Crystal record: Cs2RhCl4IBr (I4mm)

This crystal was modelled from Cs2IrCl4Br2 (I4/mmm) by replacing 50% of the Br by I in an ordered pattern, then replacing Ir by Rh.

The geometry is from r2SCAN (VASP, 450 eV cutoff) under symmetry constraints. Values from PBEsol (VASP) and the machine-learned potential MACE-MPA-0 follow a separate relaxation.

Computing times, on virtual CPUs of a shared Intel Xeon server
Method | k-points | One run
r2SCAN (VASP) | 6×6×6 | not given
r2SCAN (GPAW) | 6×6×6 | 4.9 min on 8 CPUs
PBEsol (VASP) | 6×6×6 | not given
MACE-MPA-0 | n/a | under 1 s on 1 CPU
PBEsol+DMFT (w2dynamics) | 6×6×6 | not given
One run is the wall time to compute the 9-atom cell from scratch, at fixed geometry with those k-points, plus any analysis of its bands, orbitals and charges, which differs between methods. DMFT's k-points and times are for primitive cells, which can have fewer atoms, and one run covers its bands and all the iterations of its loop.

r2SCAN often misses the gap of magnetic compounds like this one. The formation energy's elemental references include the Br2 molecule and the I2 molecule. The density of states is a broadened average over interpolated bands, and can be 20% or more from the value at the Fermi level itself. Bulk Cs2RhCl4IBr was computed with parallel spins. At its relaxed geometry under PBEsol, one antiparallel start ends about 25 meV per magnetic atom higher, and no other order was tried.

data_Cs2RhCl4IBr
_symmetry_space_group_name_H-M 'I4mm'
_symmetry_Int_Tables_number 107
_cell_length_a 7.827
_cell_length_b 7.827
_cell_length_c 9.378
_cell_angle_alpha 90
_cell_angle_beta 90
_cell_angle_gamma 90
loop_
_atom_site_label
_atom_site_fract_x
_atom_site_fract_y
_atom_site_fract_z
Cl1 0.2872 0.2872 0.4984
I1 0 0 0.2799
Br1 0 0 0.7344
Cs1 0 0.5 0.2465
Rh1 0 0 0.999

At 0 K, MACE-MPA-0 finds a vibration that is very soft or unstable.

Property | Method and value
Formation energy (eV/atom) | r2SCAN gives −1.385, PBEsol gives −1.229, MACE-MPA-0 gives −1.284
Spin moment per atom (μB) | r2SCAN gives 0.11, PBEsol gives 0.11
Volume per atom (Å³) | r2SCAN gives 31.92, PBEsol gives 30.14, MACE-MPA-0 gives 35.98
Bulk modulus (GPa) | MACE-MPA-0 gives 9
Density of states at E_F (states/eV per atom) | r2SCAN gives 0.68, PBEsol gives 0.99

It has no band gap in r2SCAN. The hybrid HSE06 in the program VASP has no result, as it failed a test of convergence. Dynamical mean-field theory (PBEsol+DMFT in w2dynamics; U = 4.5 eV and J = 0.67 eV on Rh d; a static U of 3 eV on Br p and 4 eV on Cl p and 3 eV on I p) describes the paramagnet at 600 K. Such results depend on U and J, and some true Mott insulators stay metals. The paramagnet is a bad metal, in which d electrons of Rh scatter too strongly to form quasiparticles, so it has no mass enhancement. It has no large unscreened d moment.